MnFe2Si3 (Cmmm)

MnFe2Si3 was built from MnFe2Ge3 (Cmmm) by replacing Ge by Si.

Method
r2SCAN: meta-GGA DFT, gave the structure
HSE06: hybrid DFT, relaxed for itself
PBEsol: plane-wave DFT, relaxed for itself

Computing times, on virtual CPUs of a shared AMD EPYC server
Method | k-points | One run
r2SCAN | 9×9×9 | 89 s on 1 CPU
PBEsol | 9×9×9 | 55 s on 1 CPU
r2SCAN+rVV10 | 9×9×9 | 74 s on 1 CPU
HSE06 | 7×7×7 | 93 s on 6 CPUs
PBEsol+DMFT (w2dynamics) | 8×8×8 | not given
One run is the wall time to compute the 6-atom cell from scratch, at fixed geometry with those k-points, plus any analysis of its bands, orbitals and charges, which differs between methods. DMFT's k-points and times are for primitive cells, which can have fewer atoms, and one run covers its bands and all the iterations of its loop.

r2SCAN tends to overstate a metal's moments. The formation energy's elemental references include antiferromagnetic fcc Mn. HSE06 tends to make a metal's bands too wide and its moments too large, so a GGA is often nearer to measurement. The density of states is a broadened average over interpolated bands, and can be 20% or more from the value at the Fermi level itself. Bulk MnFe2Si3 was computed with parallel spins. At its relaxed geometry under PBEsol, the lower of two antiparallel starts ends within 15 meV per magnetic atom, so the true order is left open. That test may not hold for r2SCAN, which finds much larger moments.

Structure
The crystal is orthorhombic (Cmmm). Its primitive cell in extended XYZ format, in Å:
6
Lattice="2.3968 -4.2042 0 2.3968 4.2042 0 0 0 3.9345" pbc="T T T"
Mn 0 0 0
Fe 1.198 2.102 0
Fe 1.198 -2.102 0
Si 2.397 0 0
Si 2.397 -2.81 1.967
Si 2.397 2.81 1.967

Properties
Property | Method and value
Formation energy (eV/atom) | r2SCAN gives −0.183, PBEsol gives −0.388
Spin moment per atom (μB) | r2SCAN gives 0.82, HSE06 gives 1.13, PBEsol gives 0.67
Volume per atom (Å³) | r2SCAN gives 13.22, PBEsol gives 12.86
Bulk modulus (GPa) | r2SCAN gives 169, PBEsol gives 189
Density of states at E_F (states/eV per atom) | r2SCAN gives 0.43, HSE06 gives 0.31, PBEsol gives 0.59
Shear modulus (GPa) | r2SCAN gives 106, PBEsol gives 109

It has no band gap in r2SCAN, and the states at the Fermi level are mainly Fe d and Mn d. It has none in HSE06 either. Dynamical mean-field theory (PBEsol+DMFT in w2dynamics; U = 6.6 eV and J = 0.82 eV on Fe d; U = 6 eV and J = 0.76 eV on Mn d) describes the paramagnet at 600 K. Such results depend on U and J. The paramagnet is a bad metal, in which d electrons of Mn scatter too strongly to form quasiparticles, so it has no mass enhancement. It has unscreened d moments of up to 1.5 μB.

Stability
At 0 K, PBEsol finds no imaginary vibration at the zone centre.